Crystal record: Hf2Ti3Al2C3 (R3m)

The starting structure is that of Ti5Al2C3 (R-3m), with 2/5 of the Ti replaced by Hf in one ordered arrangement.

Method
VASP relaxed the cell in PBE, with PBE PAW potentials (C, Al, Ti_sv, Hf_pv), a 520 eV cutoff, Gaussian smearing of 0.1 eV. A copy was also relaxed with the machine-learned potential SevenNet-0.

Computing times, on virtual CPUs of a shared server
Method | k-points | One run
PBE (VASP) | 10×10×10 | 3.7 min on 6 CPUs
r2SCAN (VASP) | 10×10×10 | 3.9 min on 16 CPUs
SevenNet-0 | n/a | under 1 s on 1 CPU
One run is the wall time to compute the 10-atom cell from scratch, at fixed geometry with those k-points, plus any analysis of its bands, orbitals and charges, which differs between methods.

The density of states is a broadened average over interpolated bands, and can be 20% or more from the value at the Fermi level itself. The formation energy's elemental references include diamond-cubic C.

Properties
Property | PBE | SevenNet-0
Formation energy (eV/atom) | −0.773 | −0.796
Volume per atom (Å³) | 14.41 | 14.39
Bulk modulus (GPa) | n/a | 137
Density of states at E_F (states/eV per atom) | 0.31 | n/a

It has no band gap in PBE, and the states at the Fermi level are mainly Ti d and Hf d.

Stability
At 0 K, SevenNet-0 finds no imaginary vibration in a supercell of 40 atoms.

Structure
data_Hf2Ti3Al2C3
_symmetry_space_group_name_H-M 'R3m'
_symmetry_Int_Tables_number 160
_cell_length_a 3.174
_cell_length_b 3.174
_cell_length_c 49.573
_cell_angle_alpha 90
_cell_angle_beta 90
_cell_angle_gamma 120
loop_
_atom_site_label
_atom_site_fract_x
_atom_site_fract_y
_atom_site_fract_z
C1 0 0 0.1401
C2 0 0 0.8638
C3 0 0 0.9989
Al1 0 0 0.4002
Al2 0 0 0.5974
Ti1 0 0 0.2181
Ti2 0 0 0.3096
Ti3 0 0 0.6881
Hf1 0 0 0.5016
Hf2 0 0 0.7822